Relaxed structures: ScGe2

In ScGe2, a fraction x of the Ge atoms was replaced by Pb. Every composition used one cell of 12 atoms with 8 of these sites, and the atoms and the lattice relaxed.

ScGe2 (P21/m), relaxed in PBEsol (our DFT code):
{"group": "P2_1/m", "cell": {"a": 3.847, "b": 3.771, "c": 7.602, "beta": 104.63}, "sites": [["Ge", "2e", 0.2499, 0.75, 0.5012], ["Ge", "2e", 0.4415, 0.25, 0.882], ["Sc", "2e", 0.1007, 0.25, 0.202]]}

ScGe2 (P21/m), relaxed in optPBE-vdW (VASP):
{"group": "P2_1/m", "cell": {"a": 3.902, "b": 3.83, "c": 7.825, "beta": 104.42}, "sites": [["Ge", "2e", 0.2524, 0.25, 0.5042], ["Ge", "2e", 0.4419, 0.75, 0.8846], ["Sc", "2e", 0.1018, 0.75, 0.2036]]}

ScGe2 (P21/m), relaxed in r2SCAN (our DFT code):
{"group": "P2_1/m", "cell": {"a": 3.852, "b": 3.78, "c": 7.828, "beta": 104.18}, "sites": [["Ge", "2e", 0.2521, 0.25, 0.5048], ["Ge", "2e", 0.444, 0.75, 0.8893], ["Sc", "2e", 0.1032, 0.75, 0.2064]]}

ScGe2 (P21/m), relaxed in HSE06 (our DFT code):
{"group": "P2_1/m", "cell": {"a": 3.87, "b": 3.777, "c": 7.757, "beta": 104.37}, "sites": [["Ge", "2e", 0.252, 0.25, 0.5041], ["Ge", "2e", 0.4421, 0.75, 0.8863], ["Sc", "2e", 0.1021, 0.75, 0.2041]]}

Sc4Pb3Ge5 (Cm), relaxed in optPBE-vdW (VASP):
{"group": "Cm", "cell": {"a": 8.19, "b": 8.19, "c": 8.105, "beta": 104.67}, "sites": [["Ge", "2a", 0.0021, 0, 0.5057], ["Ge", "4b", 0.0908, 0.2538, 0.8608], ["Ge", "4b", 0.2502, 0.2478, 0.5023], ["Pb", "2a", 0.0036, 0.5, 0.5066], ["Pb", "2a", 0.1442, 0.5, 0.12], ["Pb", "2a", 0.1642, 0, 0.1213], ["Sc", "2a", 0.3114, 0, 0.7933], ["Sc", "2a", 0.3363, 0.5, 0.7951], ["Sc", "4b", 0.4281, 0.2665, 0.2158]]}

Sc4Pb3Ge5 (Cm), relaxed in r2SCAN (our DFT code):
{"group": "Cm", "cell": {"a": 8.069, "b": 8.068, "c": 8.112, "beta": 104.41}, "sites": [["Ge", "2a", 0.0037, 0, 0.5066], ["Ge", "4b", 0.0915, 0.2539, 0.8645], ["Ge", "4b", 0.2491, 0.2473, 0.5005], ["Pb", "2a", 0.0036, 0.5, 0.5079], ["Pb", "2a", 0.1444, 0.5, 0.1162], ["Pb", "2a", 0.1624, 0, 0.1171], ["Sc", "2a", 0.3113, 0, 0.7914], ["Sc", "2a", 0.3351, 0.5, 0.7922], ["Sc", "4b", 0.4291, 0.2654, 0.2193]]}

Sc4Pb5Ge3 (Cm), relaxed in optPBE-vdW (VASP):
{"group": "Cm", "cell": {"a": 8.531, "b": 8.521, "c": 8.184, "beta": 105.11}, "sites": [["Ge", "2a", 0.0398, 0, 0.4936], ["Ge", "2a", 0.1518, 0.5, 0.1177], ["Ge", "2a", 0.4678, 0, 0.5006], ["Pb", "2a", 0.1591, 0, 0.1549], ["Pb", "4b", 0.0879, 0.2455, 0.8623], ["Pb", "4b", 0.2534, 0.2887, 0.4961], ["Sc", "2a", 0.3199, 0.5, 0.8261], ["Sc", "2a", 0.3276, 0, 0.79], ["Sc", "4b", 0.4257, 0.2428, 0.2002]]}

Sc4Pb5Ge3 (Cm), relaxed in r2SCAN (our DFT code):
{"group": "Cm", "cell": {"a": 8.394, "b": 8.397, "c": 8.182, "beta": 104.99}, "sites": [["Ge", "2a", 0.0991, 0, 0.8866], ["Ge", "2a", 0.2224, 0.5, 0.5075], ["Ge", "2a", 0.2685, 0, 0.4973], ["Pb", "2a", 0.0904, 0.5, 0.8458], ["Pb", "4b", 0.161, 0.2543, 0.1323], ["Pb", "4b", 0.4967, 0.278, 0.503], ["Sc", "2a", 0.424, 0, 0.2137], ["Sc", "2a", 0.4327, 0.5, 0.1842], ["Sc", "4b", 0.3237, 0.2444, 0.7972]]}

Sc4Pb5Ge3 (Cm), relaxed in HSE06 (our DFT code):
{"group": "Cm", "cell": {"a": 8.444, "b": 8.381, "c": 8.119, "beta": 105.03}, "sites": [["Ge", "2a", 0.0358, 0, 0.4915], ["Ge", "2a", 0.1515, 0.5, 0.1155], ["Ge", "2a", 0.4718, 0, 0.5002], ["Pb", "2a", 0.1587, 0, 0.1548], ["Pb", "4b", 0.0883, 0.2449, 0.8651], ["Pb", "4b", 0.254, 0.2852, 0.4969], ["Sc", "2a", 0.3184, 0.5, 0.8225], ["Sc", "2a", 0.3272, 0, 0.7882], ["Sc", "4b", 0.426, 0.2424, 0.2017]]}

Sc2Pb3Ge (Pm), relaxed in PBEsol (our DFT code):
{"group": "Pm", "cell": {"a": 4.17, "b": 4.274, "c": 8.126, "beta": 104.77}, "sites": [["Ge", "1a", 0.2501, 0, 0.5013], ["Pb", "1a", 0.5714, 0, 0.1405], ["Pb", "1b", 0.4294, 0.5, 0.8595], ["Pb", "1b", 0.7492, 0.5, 0.5], ["Sc", "1a", 0.897, 0, 0.7932], ["Sc", "1b", 0.1031, 0.5, 0.2055]]}

Sc2Pb3Ge (Pm), relaxed in optPBE-vdW (VASP):
{"group": "Pm", "cell": {"a": 4.208, "b": 4.38, "c": 8.353, "beta": 104.56}, "sites": [["Ge", "1a", 0.2559, 0, 0.5119], ["Pb", "1a", 0.5704, 0, 0.1387], ["Pb", "1b", 0.4292, 0.5, 0.8603], ["Pb", "1b", 0.7474, 0.5, 0.4949], ["Sc", "1a", 0.8947, 0, 0.7904], ["Sc", "1b", 0.1025, 0.5, 0.2038]]}

Sc2Pb3Ge (Pm), relaxed in r2SCAN (our DFT code):
{"group": "Pm", "cell": {"a": 4.147, "b": 4.307, "c": 8.361, "beta": 104.31}, "sites": [["Ge", "1a", 0.2557, 0, 0.5117], ["Pb", "1a", 0.5684, 0, 0.1349], ["Pb", "1b", 0.4307, 0.5, 0.8632], ["Pb", "1b", 0.7475, 0.5, 0.4948], ["Sc", "1a", 0.893, 0, 0.7869], ["Sc", "1b", 0.1048, 0.5, 0.2085]]}

ScPb2 (P21/m), relaxed in PBEsol (our DFT code):
{"group": "P2_1/m", "cell": {"a": 4.334, "b": 4.425, "c": 8.206, "beta": 105.23}, "sites": [["Pb", "2e", 0.2519, 0.75, 0.504], ["Pb", "2e", 0.4301, 0.25, 0.8599], ["Sc", "2e", 0.0934, 0.25, 0.1862]]}
